Computed properties of MgMnCoPt (P-42m)

MgMnCoPt was built from MgMnRhPt (F-43m) by replacing Rh by Co, then rearranging the Co and Pt atoms into a pattern of space group P-42m.

We optimised the atoms and lattice with plane-wave PBEsol, keeping the symmetry. We then ran the hybrid HSE06 on the result. For comparison we relaxed it with the machine-learned potential MACE-MPA-0.

Computing times, on virtual CPUs of a shared AMD EPYC server
Method | k-points | One run
PBEsol | 5×5×5 | 2.2 min on 1 CPU
r2SCAN | 5×5×5 | 2.5 min on 1 CPU
HSE06 | 5×5×5 | 2 min on 16 CPUs
HSE12 | 5×5×5 | 1.9 min on 16 CPUs
MACE-MPA-0 | n/a | under 1 s on 1 CPU
PBEsol+DMFT (w2dynamics) | 6×6×6 | not given
One run is the wall time to compute the 16-atom cell from scratch, at fixed geometry with those k-points, plus any analysis of its bands, orbitals and charges, which differs between methods. DMFT's k-points and times are for primitive cells, which can have fewer atoms, and one run covers its bands and all the iterations of its loop.

The formation energy's elemental references include antiferromagnetic fcc Mn. HSE06 tends to make a metal's bands too wide and its moments too large, so a GGA is often nearer to measurement. The density of states is a broadened average over interpolated bands, and can be 20% or more from the value at the Fermi level itself. The spins were started parallel, and another order may lie lower.

Tetragonal, P-42m (No. 111), with a = 5.959 Å, c = 5.999 Å
Mg 4n (0.250, 0.250, 0.744)
Mn 4n (0.253, 0.253, 0.265)
Co 1a (0, 0, 0), 2f (0, 1/2, 1/2), 1b (1/2, 1/2, 1/2)
Pt 1d (1/2, 1/2, 0), 2e (0, 1/2, 0), 1c (0, 0, 1/2)

Property | Method and value
Formation energy (eV/atom) | PBEsol gives −0.172, MACE-MPA-0 gives −0.260
Spin moment per atom (μB) | PBEsol gives 1.04, HSE06 gives 1.36
Volume per atom (Å³) | PBEsol gives 13.31, MACE-MPA-0 gives 14.04
Bulk modulus (GPa) | MACE-MPA-0 gives 144
Density of states within 0.4 eV of E_F (states/eV per atom) | PBEsol gives 0.81, HSE06 gives 0.36

It has no band gap in PBEsol, and the states at the Fermi level are mainly Co d and Mn d. It has none in HSE06 or HSE12 either. Dynamical mean-field theory (PBEsol+DMFT in w2dynamics; U = 7.3 eV and J = 0.88 eV on Co d; U = 6 eV and J = 0.76 eV on Mn d) describes the paramagnet at 600 K. Such results depend on U and J. The paramagnet is a bad metal, in which d electrons of Mn scatter too strongly to form quasiparticles, so it has no mass enhancement. It has unscreened d moments of up to 3.6 μB.

At 0 K, r2SCAN in a DFT program finds no imaginary vibration at the zone centre. In PBEsol another ordering, of space group F-43m, lies 16 meV/atom lower.